Relaxed structures: As

The amount of Pb in strained As was varied, by putting it in place of one As atom in cells of 32, 16 and 8 atoms. In each cell the atoms and the lattice normal to the strained plane relaxed.

As (R-3m), under +2.4% of biaxial strain in the (0001) plane, relaxed in rev-vdW-DF2 (VASP) (doubtful):
{"group": "R-3m", "cell": {"a": 3.907, "c": 10.163}, "sites": [["As", "6c", 0, 0, 0.229]]}

As (R-3m), under +2.4% of biaxial strain in the (0001) plane, relaxed in LDA (Quantum ESPRESSO):
{"group": "R-3m", "cell": {"a": 3.907, "c": 9.671}, "sites": [["As", "6c", 0, 0, 0.2306]]}

As (R-3m), under +2.4% of biaxial strain in the (0001) plane, relaxed in r2SCAN+D3(BJ) (GPAW):
{"group": "R-3m", "cell": {"a": 3.907, "c": 10.056}, "sites": [["As", "6c", 0, 0, 0.2274]]}

Pb substituting for As in As (R-3m), under +2.4% of biaxial strain in the (0001) plane, 3.12% Pb, relaxed in rev-vdW-DF2 (VASP):
{"group": "R3m", "cell": {"a": 15.629, "c": 10.402}, "sites": [["As", "3a", 0, 0, 0.2267], ["As", "9b", 0.0029, 0.5014, 0.7695], ["As", "9b", 0.0837, 0.1674, 0.4379], ["As", "9b", 0.0905, 0.1811, 0.9005], ["As", "9b", 0.1664, 0.0832, 0.1057], ["As", "9b", 0.1665, 0.0832, 0.5572], ["As", "9b", 0.1667, 0.3334, 0.5615], ["As", "18c", 0.0017, 0.2488, 0.2279], ["As", "18c", 0.0023, 0.2535, 0.7742], ["Pb", "3a", 0, 0, 0.7639]]}

Pb substituting for As in As (R-3m), under +2.4% of biaxial strain in the (0001) plane, 3.12% Pb, relaxed in LDA (CP2K):
{"group": "R3m", "cell": {"a": 15.629, "c": 9.765}, "sites": [["As", "3a", 0, 0, 0.2297], ["As", "9b", 0.0032, 0.5016, 0.7677], ["As", "9b", 0.0838, 0.1675, 0.4354], ["As", "9b", 0.0894, 0.1788, 0.902], ["As", "9b", 0.1664, 0.0832, 0.1037], ["As", "9b", 0.167, 0.0835, 0.5599], ["As", "9b", 0.167, 0.3341, 0.5633], ["As", "18c", 0.001, 0.2487, 0.2315], ["As", "18c", 0.0021, 0.2528, 0.7706], ["Pb", "3a", 0, 0, 0.7624]]}

Pb substituting for As in As (R-3m), under +2.4% of biaxial strain in the (0001) plane, 6.25% Pb, relaxed in rev-vdW-DF2 (VASP):
{"group": "R3m", "cell": {"a": 7.814, "c": 21.208}, "sites": [["As", "3a", 0, 0, 0.1133], ["As", "3a", 0, 0, 0.3803], ["As", "3a", 0, 0, 0.6154], ["As", "9b", 0, 0.5, 0.3856], ["As", "9b", 0.0015, 0.5007, 0.1104], ["As", "9b", 0.0059, 0.503, 0.89], ["As", "9b", 0.1742, 0.3484, 0.9513], ["Pb", "3a", 0, 0, 0.8791]]}

Pb substituting for As in As (R-3m), under +2.4% of biaxial strain in the (0001) plane, 6.25% Pb, relaxed in LDA (CP2K):
{"group": "R3m", "cell": {"a": 7.814, "c": 19.702}, "sites": [["As", "3a", 0, 0, 0.1148], ["As", "3a", 0, 0, 0.3813], ["As", "3a", 0, 0, 0.6158], ["As", "9b", 0.0015, 0.5008, 0.3841], ["As", "9b", 0.0054, 0.5027, 0.8865], ["As", "9b", 0.1678, 0.3356, 0.4461], ["As", "9b", 0.1762, 0.3524, 0.952], ["Pb", "3a", 0, 0, 0.8821]]}

Pb substituting for As in As (R-3m), under +2.4% of biaxial strain in the (0001) plane, 12.5% Pb, relaxed in rev-vdW-DF2 (VASP) (doubtful):
{"group": "R3m", "cell": {"a": 7.814, "c": 11.037}, "sites": [["As", "3a", 0, 0, 0.2304], ["As", "9b", 0.0118, 0.5059, 0.2265], ["As", "9b", 0.1688, 0.3376, 0.1124], ["Pb", "3a", 0, 0, 0.7529]]}

Pb substituting for As in As (R-3m), under +2.4% of biaxial strain in the (0001) plane, 12.5% Pb, relaxed in LDA (Quantum ESPRESSO):
{"group": "R3m", "cell": {"a": 7.814, "c": 10.335}, "sites": [["As", "3a", 0, 0, 0.2311], ["As", "9b", 0.019, 0.5095, 0.2288], ["As", "9b", 0.1689, 0.3379, 0.1069], ["Pb", "3a", 0, 0, 0.762]]}

Pb substituting for As in As (R-3m), under +2.4% of biaxial strain in the (0001) plane, 12.5% Pb, relaxed in r2SCAN+D3(BJ) (GPAW):
{"group": "R3m", "cell": {"a": 7.814, "c": 10.954}, "sites": [["As", "3a", 0, 0, 0.2286], ["As", "9b", 0.0148, 0.5074, 0.2249], ["As", "9b", 0.1697, 0.3394, 0.114], ["Pb", "3a", 0, 0, 0.7548]]}
